Relaxed structures: WMoS2Te2

In WMoS2Te2, one Te atom in 8 (next to 3 Mo) was replaced by P, Sb or Bi. All runs used one cell of 24 atoms, in which the atoms and the lattice relaxed.

P substituting for Te (next to 3 Mo) in WMoS2Te2 (P3m1), 1 in 8, relaxed in PBE+D3(BJ) (VASP):
{"group": "P3m1", "cell": {"a": 6.617, "c": 12.633}, "sites": [["Mo", "1b", "1/3", "2/3", 0.7604], ["Mo", "3d", 0.3245, 0.1622, 0.7609], ["P", "1a", 0, 0, 0.6363], ["S", "1a", 0, 0, 0.8814], ["S", "1b", "1/3", "2/3", 0.3774], ["S", "3d", 0.0014, 0.5007, 0.8749], ["S", "3d", 0.3314, 0.1657, 0.3782], ["Te", "1b", "1/3", "2/3", 0.1078], ["Te", "3d", 0.334, 0.167, 0.1074], ["Te", "3d", 0.5006, 0.0013, 0.6093], ["W", "1a", 0, 0, 0.2605], ["W", "3d", 0.5003, 0.0007, 0.2613]]}

Sb substituting for Te (next to 3 Mo) in WMoS2Te2 (P3m1), 1 in 8, relaxed in PBE+D3(BJ) (VASP):
{"group": "P3m1", "cell": {"a": 6.658, "c": 12.675}, "sites": [["Mo", "1b", "1/3", "2/3", 0.765], ["Mo", "3d", 0.3329, 0.1665, 0.7663], ["S", "1a", 0, 0, 0.8778], ["S", "1b", "1/3", "2/3", 0.3762], ["S", "3d", 0.0016, 0.5008, 0.878], ["S", "3d", 0.3328, 0.1664, 0.3762], ["Sb", "1a", 0, 0, 0.6079], ["Te", "1b", "1/3", "2/3", 0.108], ["Te", "3d", 0.3334, 0.1667, 0.1078], ["Te", "3d", 0.5006, 0.0011, 0.6137], ["W", "1a", 0, 0, 0.2595], ["W", "3d", 0.5001, 0.0003, 0.2598]]}

Bi substituting for Te (next to 3 Mo) in WMoS2Te2 (P3m1), 1 in 8, relaxed in PBE+D3(BJ) (VASP):
{"group": "P3m1", "cell": {"a": 6.653, "c": 12.756}, "sites": [["Bi", "1a", 0, 0, 0.5978], ["Mo", "1b", "1/3", "2/3", 0.7664], ["Mo", "3d", 0.3323, 0.1662, 0.7675], ["S", "1a", 0, 0, 0.879], ["S", "1b", "1/3", "2/3", 0.3754], ["S", "3d", 0.0003, 0.5002, 0.8793], ["S", "3d", 0.3335, 0.1667, 0.3749], ["Te", "1b", "1/3", "2/3", 0.108], ["Te", "3d", 0.3334, 0.1667, 0.1081], ["Te", "3d", 0.5004, 0.0007, 0.6158], ["W", "1a", 0, 0, 0.259], ["W", "3d", 0.0004, 0.5002, 0.2593]]}
